Relaxed structures: NiRu3Al4

In NiRu3Al4, one Ni atom in 4 was replaced by Co, Pd or Pt. All runs used one cell of 32 atoms, in which the atoms and the lattice relaxed.

Co substituting for Ni in NiRu3Al4 (Im-3m), 1 in 4, relaxed in PBEsol:
{"group": "Fm-3m", "cell": {"a": 11.797}, "sites": [["Al", "32f", 0.1238, 0.1238, 0.3762], ["Al", "32f", 0.1252, 0.1252, 0.1252], ["Co", "4b", 0, 0, 0.5], ["Ni", "4a", 0, 0, 0], ["Ni", "8c", 0.25, 0.25, 0.25], ["Ru", "24d", 0, 0.25, 0.25], ["Ru", "24e", 0, 0, 0.2492]]}

Co substituting for Ni in NiRu3Al4 (Im-3m), 1 in 4, relaxed in r2SCAN:
{"group": "Fm-3m", "cell": {"a": 11.817}, "sites": [["Al", "32f", 0.1236, 0.1236, 0.3764], ["Al", "32f", 0.1252, 0.1252, 0.1252], ["Co", "4b", 0, 0, 0.5], ["Ni", "4a", 0, 0, 0], ["Ni", "8c", 0.25, 0.25, 0.25], ["Ru", "24d", 0, 0.25, 0.25], ["Ru", "24e", 0, 0, 0.249]]}

Pd substituting for Ni in NiRu3Al4 (Im-3m), 1 in 4, relaxed in PBEsol:
{"group": "Fm-3m", "cell": {"a": 11.835}, "sites": [["Al", "32f", 0.1247, 0.1247, 0.1247], ["Al", "32f", 0.1272, 0.1272, 0.3728], ["Ni", "4a", 0, 0, 0], ["Ni", "8c", 0.25, 0.25, 0.25], ["Pd", "4b", 0, 0, 0.5], ["Ru", "24d", 0, 0.25, 0.25], ["Ru", "24e", 0, 0, 0.2494]]}

Pd substituting for Ni in NiRu3Al4 (Im-3m), 1 in 4, relaxed in r2SCAN:
{"group": "Fm-3m", "cell": {"a": 11.856}, "sites": [["Al", "32f", 0.1247, 0.1247, 0.1247], ["Al", "32f", 0.1271, 0.1271, 0.3729], ["Ni", "4a", 0, 0, 0], ["Ni", "8c", 0.25, 0.25, 0.25], ["Pd", "4b", 0, 0, 0.5], ["Ru", "24d", 0, 0.25, 0.25], ["Ru", "24e", 0, 0, 0.2491]]}

Pt substituting for Ni in NiRu3Al4 (Im-3m), 1 in 4, relaxed in PBEsol:
{"group": "Fm-3m", "cell": {"a": 11.837}, "sites": [["Al", "32f", 0.1247, 0.1247, 0.1247], ["Al", "32f", 0.1272, 0.1272, 0.3728], ["Ni", "4a", 0, 0, 0], ["Ni", "8c", 0.25, 0.25, 0.25], ["Pt", "4b", 0, 0, 0.5], ["Ru", "24d", 0, 0.25, 0.25], ["Ru", "24e", 0, 0, 0.2492]]}

Pt substituting for Ni in NiRu3Al4 (Im-3m), 1 in 4, relaxed in r2SCAN:
{"group": "Fm-3m", "cell": {"a": 11.857}, "sites": [["Al", "32f", 0.1247, 0.1247, 0.1247], ["Al", "32f", 0.127, 0.127, 0.373], ["Ni", "4a", 0, 0, 0], ["Ni", "8c", 0.25, 0.25, 0.25], ["Pt", "4b", 0, 0, 0.5], ["Ru", "24d", 0, 0.25, 0.25], ["Ru", "24e", 0, 0, 0.2488]]}
